Crystal record: YCr2SiP (I4mm)

YCr2SiP was derived from YFe2SiP (I4mm) by replacing Fe by Cr.

Method
We optimised the atoms and lattice with plane-wave r2SCAN in our DFT code, keeping the symmetry. For comparison we relaxed it with the hybrid HSE06 (our DFT code) and PBEsol (our DFT code).

Computing times, on virtual CPUs of a shared AMD EPYC server
Method | k-points | One run
r2SCAN (our DFT code) | 10×10×10 | 2.2 min on 1 CPU
PBEsol (our DFT code) | 10×10×10 | 64 s on 1 CPU
r2SCAN+SOC (VASP) | 10×10×10 | not given
r2SCAN+rVV10 (our DFT code) | 10×10×10 | 66 s on 1 CPU
TM (VASP) | 10×10×10 | not given
HSE06 (our DFT code) | 8×8×8 | 63 s on 8 CPUs
PBEsol+DMFT (w2dynamics) | 12×12×12 | not given
One run is the wall time to compute the 5-atom cell from scratch, at fixed geometry with those k-points, plus any analysis of its bands, orbitals and charges, which differs between methods. DMFT's k-points and times are for primitive cells, which can have fewer atoms, and one run covers its bands and all the iterations of its loop.

r2SCAN tends to overstate a metal's moments. The formation energy's elemental references include orthorhombic P. HSE06 tends to make a metal's bands too wide and its moments too large, so a GGA is often nearer to measurement. The density of states is a broadened average over interpolated bands, and can be 20% or more from the value at the Fermi level itself. Bulk YCr2SiP was computed with parallel spins. At its relaxed geometry under PBEsol, the lower of two antiparallel starts ends about 25 meV per magnetic atom lower, so the moment, gap and stability given are not the ground state's. That test may not hold for r2SCAN, which finds much larger moments.

Properties
Property | r2SCAN | HSE06 | PBEsol
Formation energy (eV/atom) | −0.649 | n/a | −0.685
Spin moment per atom (μB) | 0.95 | 1.33 | 0.37
Volume per atom (Å³) | 16.12 | n/a | 14.91
Bulk modulus (GPa) | n/a | n/a | 152
Density of states at E_F (states/eV per atom) | 0.59 | 0.35 | 0.83
Shear modulus (GPa) | n/a | n/a | 72

It has no band gap in r2SCAN, and the states at the Fermi level are mainly Cr d. It has none in HSE06 either. Dynamical mean-field theory (PBEsol+DMFT in w2dynamics; U = 4.5 eV and J = 0.7 eV on Cr d; a static U of 2 eV on P p) describes the paramagnet at 600 K. Such results depend on U and J, and some true Mott insulators stay metals. The paramagnet is a bad metal, in which d electrons of Cr scatter too strongly to form quasiparticles, so it has no mass enhancement. It has unscreened d moments of up to 1.7 μB.

Stability
At 0 K, r2SCAN finds no imaginary vibration at the zone centre, though the machine-learned potential MACE-MPA-0 finds almost no stiffness against one strain.

Structure
The crystal is tetragonal, I4mm (No. 107), with a = 3.983 Å, c = 10.163 Å. Its sites are Si 2a (0, 0, 0.6213); P 2a (0, 0, 0.3781); Cr 4b (0, 1/2, 0.2531); Y 2a (0, 0, 0.0011).